Relaxed structures: La4AuAg2In

In La4AuAg2In, every Au atom was replaced by Cu or Zn. Each began in the structure of La4AuAg2In, and the atoms and the lattice relaxed within its symmetry.

La4AuAg2In (R-3m), relaxed in PBEsol (Quantum ESPRESSO):
{"group": "R-3m", "cell": {"a": 5.346, "c": 26.119}, "sites": [["Ag", "6c", 0, 0, 0.2406], ["Au", "3a", 0, 0, 0], ["In", "3b", 0, 0, 0.5], ["La", "6c", 0, 0, 0.1182], ["La", "6c", 0, 0, 0.3694]]}

La4AuAg2In (R-3m), relaxed in BEEF-vdW (VASP):
{"group": "R-3m", "cell": {"a": 5.486, "c": 26.84}, "sites": [["Ag", "6c", 0, 0, 0.2432], ["Au", "3a", 0, 0, 0], ["In", "3b", 0, 0, 0.5], ["La", "6c", 0, 0, 0.1198], ["La", "6c", 0, 0, 0.3708]]}

La4CuAg2In (R-3m), relaxed in PBEsol (Quantum ESPRESSO):
{"group": "R-3m", "cell": {"a": 5.311, "c": 25.761}, "sites": [["Ag", "6c", 0, 0, 0.24], ["Cu", "3a", 0, 0, 0], ["In", "3b", 0, 0, 0.5], ["La", "6c", 0, 0, 0.1158], ["La", "6c", 0, 0, 0.3666]]}

La4CuAg2In (R-3m), relaxed in BEEF-vdW (VASP):
{"group": "R-3m", "cell": {"a": 5.455, "c": 26.544}, "sites": [["Ag", "6c", 0, 0, 0.2431], ["Cu", "3a", 0, 0, 0], ["In", "3b", 0, 0, 0.5], ["La", "6c", 0, 0, 0.1176], ["La", "6c", 0, 0, 0.3687]]}

La4ZnAg2In (R-3m), relaxed in PBEsol (Quantum ESPRESSO) (doubtful: two programs disagree under PBEsol):
{"group": "R-3m", "cell": {"a": 5.345, "c": 26.112}, "sites": [["Ag", "6c", 0, 0, 0.2436], ["In", "3b", 0, 0, 0.5], ["La", "6c", 0, 0, 0.1192], ["La", "6c", 0, 0, 0.3691], ["Zn", "3a", 0, 0, 0]]}

La4ZnAg2In (R-3m), relaxed in BEEF-vdW (VASP):
{"group": "R-3m", "cell": {"a": 5.489, "c": 26.852}, "sites": [["Ag", "6c", 0, 0, 0.2462], ["In", "3b", 0, 0, 0.5], ["La", "6c", 0, 0, 0.1205], ["La", "6c", 0, 0, 0.3705], ["Zn", "3a", 0, 0, 0]]}
